Relaxed structures: Mo2PAs3

In Mo2PAs3, one P atom in 6 was replaced by Si or Sn. All runs used one cell of 36 atoms, in which the atoms and the lattice relaxed.

Mo2PAs3 (Cm), relaxed in PBEsol (VASP):
{"group": "Cm", "cell": {"a": 8.906, "b": 3.245, "c": 7.634, "beta": 119.67}, "sites": [["As", "2a", 0.1008, 0.5, 0.8907], ["As", "2a", 0.1346, 0, 0.5269], ["As", "2a", 0.4062, 0, 0.1085], ["Mo", "2a", 0.1626, 0, 0.2094], ["Mo", "2a", 0.3468, 0.5, 0.7939], ["P", "2a", 0.349, 0.5, 0.4706]]}

Si substituting for P in Mo2PAs3 (Cm), 1 in 6, relaxed in PBEsol (VASP):
36
Lattice="-0.6717 4.8604 -6.6443 -0.6717 -4.8604 -6.6443 -8.9206 0 -0.053" pbc="T T T"
As -7.044 0 -12.606
Mo -9.595 0 -11.949
P -8.92 -1.613 -10.208
Si -4.483 0 -10.172
P -8.92 1.613 -10.208
As -6.566 -1.601 -9.822
As -2.131 0 -9.781
As -6.566 1.601 -9.822
Mo -5.728 -3.238 -8.055
Mo -5.728 3.238 -8.055
Mo -1.25 -1.625 -8.009
Mo -5.759 0 -7.988
Mo -1.25 1.625 -8.009
As -8.278 -3.24 -7.418
As -3.827 -1.608 -7.404
As -8.294 0 -7.418
As -3.827 1.608 -7.404
As -8.278 3.24 -7.418
As -1.921 -3.244 -5.925
As -6.389 -1.617 -5.948
As -1.921 0 -5.926
As -6.389 1.617 -5.948
As -1.921 3.244 -5.925
Mo -4.486 -3.214 -5.322
Mo -8.935 -1.624 -5.297
Mo -4.464 0 -5.273
Mo -8.935 1.624 -5.297
Mo -4.486 3.214 -5.322
P -8.263 0 -3.563
P -3.8 -1.636 -3.55
P -3.8 1.636 -3.55
As -5.925 0 -3.175
As -1.465 -1.623 -3.141
As -1.465 1.623 -3.141
Mo -0.588 0 -1.365
As -3.156 0 -0.735

Sn substituting for P in Mo2PAs3 (Cm), 1 in 6, relaxed in PBEsol (VASP):
36
Lattice="-0.6918 4.8878 -6.6738 -0.6918 -4.8878 -6.6738 -8.9819 0 -0.0746" pbc="T T T"
As -7.106 0 -12.672
Mo -9.658 0 -12.039
P -8.986 -1.666 -10.285
P -8.986 1.666 -10.285
Sn -4.371 0 -10.228
As -6.649 -1.631 -9.874
As -6.649 1.631 -9.874
As -1.921 0 -9.782
Mo -5.8 -3.257 -8.113
Mo -5.8 3.257 -8.113
Mo -1.255 -1.663 -8.027
Mo -5.874 0 -7.99
Mo -1.255 1.663 -8.027
As -8.35 -3.265 -7.466
As -8.391 0 -7.461
As -8.35 3.265 -7.466
As -3.89 -1.615 -7.436
As -3.89 1.615 -7.436
As -1.951 -3.262 -5.965
As -6.48 -1.61 -5.996
As -6.48 1.61 -5.996
As -1.951 3.262 -5.965
As -1.962 0 -5.946
Mo -4.567 -3.173 -5.409
Mo -4.567 3.173 -5.409
Mo -9.033 -1.628 -5.336
Mo -4.518 0 -5.306
Mo -9.033 1.628 -5.336
P -3.857 -1.629 -3.586
P -8.354 0 -3.598
P -3.857 1.629 -3.586
As -5.991 0 -3.199
As -1.497 -1.63 -3.142
As -1.497 1.63 -3.142
Mo -0.602 0 -1.359
As -3.202 0 -0.751
